Relaxed structures: InGa3Se2S2

Biaxial strain was applied to InGa3Se2S2 in the (0001) plane. Positive strain is tensile. The atoms and the rest of the lattice relaxed, so that the only stress is the imposed one.

InGa3Se2S2 (P3m1), +1.2% biaxial strain in the (0001) plane, relaxed in PBE+D3(BJ) (GPAW):
{"group": "P3m1", "cell": {"a": 3.799, "c": 15.792}, "sites": [["Ga", "1a", 0, 0, 0.6698], ["Ga", "1c", "2/3", "1/3", 0.166], ["Ga", "1c", "2/3", "1/3", 0.3216], ["In", "1a", 0, 0, 0.8356], ["S", "1a", 0, 0, 0.1028], ["S", "1c", "2/3", "1/3", 0.9132], ["Se", "1a", 0, 0, 0.3961], ["Se", "1c", "2/3", "1/3", 0.595]]}

InGa3Se2S2 (P3m1), +2.4% biaxial strain in the (0001) plane, relaxed in PBE+D3(BJ) (GPAW):
{"group": "P3m1", "cell": {"a": 3.844, "c": 15.674}, "sites": [["Ga", "1a", 0, 0, 0.6693], ["Ga", "1c", "2/3", "1/3", 0.1651], ["Ga", "1c", "2/3", "1/3", 0.322], ["In", "1a", 0, 0, 0.8365], ["S", "1a", 0, 0, 0.1031], ["S", "1c", "2/3", "1/3", 0.913], ["Se", "1a", 0, 0, 0.3956], ["Se", "1c", "2/3", "1/3", 0.5953]]}

InGa3Se2S2 (P3m1), +3.6% biaxial strain in the (0001) plane, relaxed in PBE+D3(BJ) (GPAW):
{"group": "P3m1", "cell": {"a": 3.889, "c": 15.548}, "sites": [["Ga", "1a", 0, 0, 0.6689], ["Ga", "1c", "2/3", "1/3", 0.1641], ["Ga", "1c", "2/3", "1/3", 0.3224], ["In", "1a", 0, 0, 0.8376], ["S", "1a", 0, 0, 0.1033], ["S", "1c", "2/3", "1/3", 0.9128], ["Se", "1a", 0, 0, 0.3952], ["Se", "1c", "2/3", "1/3", 0.5956]]}

InGa3Se2S2 (P3m1), +3.6% biaxial strain in the (0001) plane, other dimensions held, relaxed in PBE+D3(BJ) (GPAW):
{"group": "P3m1", "cell": {"a": 3.889, "c": 15.905}, "sites": [["Ga", "1a", 0, 0, 0.6703], ["Ga", "1c", "2/3", "1/3", 0.166], ["Ga", "1c", "2/3", "1/3", 0.3212], ["In", "1a", 0, 0, 0.8358], ["S", "1a", 0, 0, 0.1059], ["S", "1c", "2/3", "1/3", 0.9098], ["Se", "1a", 0, 0, 0.3927], ["Se", "1c", "2/3", "1/3", 0.5983]]}
